Crystal record: Na2InPS4 (I-42m)

Na2InPS4 was built from Na2TlPS4 (I-42m) by replacing Tl by In.

Our DFT code relaxed the cell in r2SCAN, with our DFT code's soft PAW datasets, plane waves to 500 eV, Gaussian smearing of 0.02 eV. That geometry also served for the hybrid HSE06 (VASP). A copy was also relaxed with PBEsol (our DFT code) and the machine-learned potential PET-OMat-S.

Computing times, on virtual CPUs of a shared AMD EPYC server
Method | k-points | One run
r2SCAN (our DFT code) | 5×5×5 | 39 s on 1 CPU
PBEsol (our DFT code) | 5×5×5 | 22 s on 1 CPU
r2SCAN+SOC (our DFT code) | 5×5×5 | 70 s on 1 CPU
DD-r2SCANH (our DFT code) | 3×3×3 | 88 s on 1 CPU
HSE06 (VASP) | 3×3×3 | not given
HSE06+BSE (VASP) | 5×5×5 | not given
PET-OMat-S | n/a | under 1 s on 1 CPU
One run is the wall time to compute the 8-atom cell from scratch, at fixed geometry with those k-points, plus any analysis of its bands, orbitals and charges, which differs between methods. One run of DD-r2SCANH (our DFT code) leaves out the run for its permittivity. Semilocal runs correct the energies, forces and stresses of HSE06 (VASP) for a coarse k-mesh, and a single run's time leaves them out. The time of a method with +BSE in its name includes its semilocal bands and screening, but not the run whose gap it borrows.

The formation energy's elemental references include orthorhombic P and the S8 molecule. The HSE06 k-mesh is coarse, which can put its gap about 0.05 eV off.

The crystal is tetragonal (I-42m). Its primitive cell in extended XYZ format, in Å:
8
Lattice="-3.5324 3.5324 3.9571 3.5324 -3.5324 3.9571 3.5324 3.5324 -3.9571" pbc="T T T"
Na 0 3.532 1.979
Na 3.532 0 1.979
P 0 0 3.957
S 1.206 1.206 2.815
S 1.206 -1.206 5.099
S 2.326 2.326 -1.142
S -1.206 1.206 5.099
In 0 0 0

P has 4 S at 2.05 Å.

At 0 K, r2SCAN finds a vibration that is very soft or unstable.

Property | r2SCAN | HSE06 | PBEsol | PET-OMat-S
Band gap (eV) | 2.62 | 3.11 | 2.13 | n/a
Formation energy (eV/atom) | −0.816 | n/a | −0.677 | −0.685
Volume per atom (Å³) | 24.69 | n/a | 23.90 | 25.51
Harmonic-mean electron mass (m_e) | n/a | 0.538 | n/a | n/a
Harmonic-mean hole mass (m_e) | 1.18 | 1.29 | 1.51 | n/a
Mean electronic permittivity | 4.97 | n/a | 5.69 | n/a
Highest TO phonon at Γ (cm⁻¹) | 527 | n/a | 521 | 508

In r2SCAN the valence edge is mainly S p and In s. Excitons were added by the Bethe-Salpeter equation (HSE06+BSE, in VASP), on r2SCAN bands moved rigidly to the gap of HSE06. The equation's k-mesh and limited bands can put its refractive index 5% off, or 10% near the absorption edge. HSE06's gap is often 1 to 3 eV too narrow in a wide-gap crystal, and about 1 eV in a thin film, which puts the excitons too low by as much, and an index up to 15% too high. In HSE06+BSE, the mean refractive index at 589 nm is 2.74.